NdMnAl9 (P63/mmc)

The starting structure is that of CaNiAl9 (P63/mmc), with Ca replaced by Nd, and Ni replaced by Mn.

Method
VASP relaxed the atoms and the lattice in PBE, with PBE PAW potentials (Al, Mn_pv, Nd_3), a 520 eV cutoff, Gaussian smearing of 0.1 eV and 4×4×3 k-points along the computed cell's own vectors. The spins are collinear and spin–orbit coupling is left out, so no moment has an orbital part. An atom's moment is the part within a sphere round it, so the atoms' moments needn't add up to the cell's.

Computing times, on virtual CPUs of a shared Intel Xeon server
Method | k-points | Work | Runs | Total CPU time
PBE (VASP) | 4×4×3 | 1 cell of 22 atoms, relaxed | 3 | 30 min
A total includes any relaxation, mostly from another method's geometry, and further runs for band edges, spin states, other properties or references, whose cells and meshes can differ.

The 4f electrons of Nd are frozen in the core, as in Nd³⁺, so no computed moment includes theirs. By Hund's rules the free ion has 3.27 μB, from spin and orbit together, and a crystal's field can lower that. The PBE formation energy is against the pure elements, each relaxed by the same method, and has no fitted corrections. In a test on known compounds, such values lay typically 0.05 eV per atom from measured enthalpies, and over 0.18 in one case of ten. It doesn't show whether the crystal is stable against other compounds.

Structure
The crystal is hexagonal, P63/mmc (No. 194), with a = 7.356 Å, c = 8.362 Å. These and the sites are of the conventional cell, and the computed one has 22 atoms.

Element | Site | Position | Spin moment in PBE, without the 4f electrons of Nd (μB)
Al | 6h | 0.0580, 0.5290, 1/4 | 0.00
Al | 12k | 0.4175, 0.2087, 0.0229 | 0.00
Mn | 2d | 2/3, 1/3, 1/4 | 0.00
Nd | 2b | 0, 0, 1/4 | 0.00

Results
Net spin moment of the 22-atom cell, without the 4f electrons of Nd: PBE gives 0.00 μB
Formation energy: PBE gives −0.199 eV/atom
Volume: PBE gives 17.81 Å³ per atom

In PBE the state given has no atom with a moment of 0.1 μB or more, and no gap or one of under 0.1 eV. Its spins started with sizes of 4 μB on Mn. The crystal was first relaxed from a start with parallel spins, and one other pattern of signs was then tried at that geometry. That ended with much the same moments as the first. An order that wasn't tried may lie lower. The relaxation kept the symmetry of the atoms and their starting spins. Any distortions of under 0.02 Å were then averaged out.